Relaxed structures: MoTe2

Biaxial strain was applied to a sheet of MoTe2 in its plane. Positive strain is tensile. Only the atoms relaxed in the strained cells.

A sheet of MoTe2, relaxed in r2SCAN (VASP):
6
Lattice="3.4862 0 0 0 6.3435 0 0 0 17.1506" pbc="T T F"
Te 2.615 0.504 6.524
Te 0.872 3.626 7.102
Mo 0.872 1.146 8.478
Mo 2.615 5.197 8.673
Te 2.615 2.718 10.048
Te 0.872 5.839 10.626

A sheet of MoTe2, relaxed in AM05 (SIESTA):
6
Lattice="3.4442 0 0 0 6.3001 0 0 0 17.1506" pbc="T T F"
Te 2.583 0.488 6.49
Te 0.861 3.597 7.093
Mo 0.861 1.133 8.475
Mo 2.583 5.167 8.676
Te 2.583 2.703 10.058
Te 0.861 5.812 10.661

A sheet of MoTe2, +0.8% biaxial strain in its plane, relaxed in r2SCAN (VASP):
6
Lattice="3.5141 0 0 0 6.3943 0 0 0 17.1506" pbc="T T F"
Te 2.636 0.509 6.534
Te 0.879 3.657 7.114
Mo 0.879 1.155 8.477
Mo 2.636 5.239 8.673
Te 2.636 2.738 10.036
Te 0.879 5.885 10.616

A sheet of MoTe2, +0.8% biaxial strain in its plane, relaxed in PBEsol (VASP):
6
Lattice="3.4102 0 0 0 6.3582 0 0 0 17.1506" pbc="T T F"
Te 2.558 0.493 6.527
Te 0.853 3.614 7.111
Mo 0.853 1.156 8.486
Mo 2.558 5.202 8.664
Te 2.558 2.744 10.04
Te 0.853 5.865 10.624

A sheet of MoTe2, +0.8% biaxial strain in its plane, relaxed in AM05 (SIESTA):
6
Lattice="3.4708 0 0 0 6.3513 0 0 0 17.1506" pbc="T T F"
Te 2.603 0.493 6.499
Te 0.868 3.629 7.106
Mo 0.868 1.141 8.473
Mo 2.603 5.211 8.677
Te 2.603 2.722 10.044
Te 0.868 5.858 10.651

A sheet of MoTe2, +1.6% biaxial strain in its plane, relaxed in r2SCAN (VASP):
6
Lattice="3.542 0 0 0 6.445 0 0 0 17.1506" pbc="T T F"
Te 2.656 0.513 6.544
Te 0.885 3.688 7.126
Mo 0.885 1.164 8.476
Mo 2.656 5.281 8.674
Te 2.656 2.757 10.025
Te 0.885 5.932 10.607

A sheet of MoTe2, +1.6% biaxial strain in its plane, relaxed in PBEsol (VASP):
6
Lattice="3.4373 0 0 0 6.4087 0 0 0 17.1506" pbc="T T F"
Te 2.578 0.499 6.537
Te 0.859 3.645 7.123
Mo 0.859 1.164 8.485
Mo 2.578 5.245 8.665
Te 2.578 2.764 10.027
Te 0.859 5.91 10.614

A sheet of MoTe2, +1.6% biaxial strain in its plane, relaxed in AM05 (SIESTA):
6
Lattice="3.4984 0 0 0 6.4017 0 0 0 17.1506" pbc="T T F"
Te 2.624 0.498 6.509
Te 0.875 3.662 7.12
Mo 0.875 1.148 8.472
Mo 2.624 5.253 8.679
Te 2.624 2.74 10.031
Te 0.875 5.903 10.642

A sheet of MoTe2, +3.2% biaxial strain in its plane, relaxed in r2SCAN (VASP):
6
Lattice="3.5977 0 0 0 6.5465 0 0 0 17.1506" pbc="T T F"
Te 2.698 0.522 6.564
Te 0.899 3.753 7.149
Mo 0.899 1.182 8.475
Mo 2.698 5.364 8.675
Te 2.698 2.794 10.002
Te 0.899 6.025 10.587

A sheet of MoTe2, +3.2% biaxial strain in its plane, relaxed in PBEsol (VASP):
6
Lattice="3.4914 0 0 0 6.5096 0 0 0 17.1506" pbc="T T F"
Te 2.619 0.509 6.555
Te 0.873 3.708 7.15
Mo 0.873 1.181 8.483
Mo 2.619 5.329 8.667
Te 2.619 2.801 10
Te 0.873 6.001 10.595

A sheet of MoTe2, +3.2% biaxial strain in its plane, relaxed in AM05 (SIESTA):
6
Lattice="3.5535 0 0 0 6.5025 0 0 0 17.1506" pbc="T T F"
Te 2.665 0.507 6.527
Te 0.888 3.726 7.148
Mo 0.888 1.164 8.469
Mo 2.665 5.338 8.681
Te 2.665 2.777 10.002
Te 0.888 5.995 10.623
